Relaxed structures: U2Co3Si

The amount of Ni in U2Co3Si was varied, by putting it in place of one Co atom in cells of 36 and 12 atoms. In each cell the atoms and the lattice relaxed.

U2Co3Si (P63/mmc), spin-polarized, relaxed in BEEF-vdW (VASP) (doubtful):
{"group": "P6_3/mmc", "cell": {"a": 5.138, "c": 7.555}, "sites": [["Co", "6h", 0.1668, 0.3336, 0.75], ["Si", "2a", 0, 0, 0], ["U", "4f", "1/3", "2/3", 0.0653]]}

U2Co3Si (P63/mmc), spin-polarized, relaxed in LDA (our DFT code):
{"group": "P6_3/mmc", "cell": {"a": 5.0, "c": 7.376}, "sites": [["Co", "6h", 0.167, 0.334, 0.75], ["Si", "2a", 0, 0, 0], ["U", "4f", "1/3", "2/3", 0.0704]]}

Ni substituting for Co in U2Co3Si (P63/mmc), 16.7% Ni, spin-polarized, relaxed in PBEsol (our DFT code):
12
Lattice="5.0163 0.0503 0 -2.4646 4.3694 0 0 0 7.4532" pbc="T T T"
U 0.058 2.913 0.538
Co 1.285 0.73 1.863
Ni 3.774 0.767 1.863
Co 2.562 2.942 1.863
U 0.058 2.913 3.188
Si -2.458 4.366 3.734
U 2.481 1.514 4.276
Co -0.008 1.471 5.59
Co -1.219 3.65 5.59
Co 1.273 3.691 5.59
U 2.481 1.514 6.903
Si -2.458 4.366 7.445

Ni substituting for Co in U2Co3Si (P63/mmc), 16.7% Ni, spin-polarized, relaxed in BEEF-vdW (VASP) (doubtful):
12
Lattice="5.1334 0.0352 0 -2.5362 4.4633 0 0 0 7.5697" pbc="T T T"
U 0.039 2.976 0.492
Co 1.303 0.749 1.892
Ni 3.858 0.771 1.892
Co 2.6 2.996 1.892
U 0.039 2.976 3.293
Si -2.528 4.458 3.792
U 2.544 1.53 4.308
Co -0.004 1.494 5.677
Co -1.256 3.724 5.677
Co 1.302 3.755 5.677
U 2.544 1.53 7.046
Si -2.528 4.458 7.563

Ni substituting for Co in U2Co3Si (P63/mmc), 16.7% Ni, spin-polarized, relaxed in LDA (our DFT code):
12
Lattice="4.9763 0.0541 0 -2.4413 4.3366 0 0 0 7.3941" pbc="T T T"
U 0.065 2.89 0.526
Co 1.277 0.722 1.849
Ni 3.747 0.764 1.849
Co 2.548 2.924 1.849
U 0.065 2.89 3.171
Si -2.435 4.333 3.704
U 2.457 1.509 4.235
Co -0.011 1.46 5.546
Co -1.208 3.625 5.546
Co 1.265 3.67 5.546
U 2.457 1.509 6.856
Si -2.435 4.333 7.387

Ni substituting for Co in U2Co3Si (P63/mmc), 16.7% Ni, spin-polarized, relaxed in r2SCAN (VASP) (doubtful):
12
Lattice="5.1269 0.0262 0 -2.5408 4.4531 0 0 0 7.4216" pbc="T T T"
U 0.027 2.97 0.534
Co 1.303 0.746 1.855
Ni 3.854 0.761 1.855
Co 2.592 2.977 1.855
U 0.027 2.97 3.177
Si -2.529 4.446 3.718
U 2.547 1.516 4.265
Co -0.013 1.494 5.566
Co -1.263 3.715 5.566
Co 1.286 3.743 5.566
U 2.547 1.516 6.868
Si -2.529 4.446 7.415
